Relaxed structures: Ta5NbC6

The amount of P in Ta5NbC6 was varied, by putting it in place of one C atom (site 3 of 4) in cells of 24 and 12 atoms. In each cell the atoms and the lattice relaxed.

P substituting for C (site 3 of 4) in Ta5NbC6 (P2/m), 8.33% P, relaxed in PBEsol (GPAW):
{"group": "C2/m", "cell": {"a": 11.026, "b": 6.357, "c": 9.552, "beta": 125.25}, "sites": [["C", "2b", 0, 0.5, 0], ["C", "4e", 0.25, 0.25, 0], ["C", "4i", 0.1597, 0, 0.653], ["C", "4i", 0.1656, 0.5, 0.6666], ["C", "8j", 0.0818, 0.2518, 0.3317], ["Nb", "4i", 0.2482, 0, 0.5021], ["P", "2a", 0, 0, 0], ["Ta", "4h", 0, 0.2486, 0.5], ["Ta", "4i", 0.0846, 0.5, 0.8384], ["Ta", "4i", 0.0898, 0, 0.8197], ["Ta", "8j", 0.1784, 0.269, 0.1796]]}

P substituting for C (site 3 of 4) in Ta5NbC6 (P2/m), 16.7% P, relaxed in PBEsol (GPAW):
12
Lattice="0 -3.1857 0 -5.6091 0 0.024 0.0338 0 -7.9144" pbc="T T T"
Ta -0.761 -1.593 -6.517
Ta -3.844 0 -6.364
C -1.842 0 -5.283
C -4.656 -1.593 -5.153
Ta 0.017 0 -3.957
Nb -2.788 -1.593 -3.945
C -0.919 -1.593 -2.737
C -3.733 0 -2.607
Ta -1.731 0 -1.526
Ta -4.814 -1.593 -1.373
P -2.805 -1.593 0.012
C 0 0 0
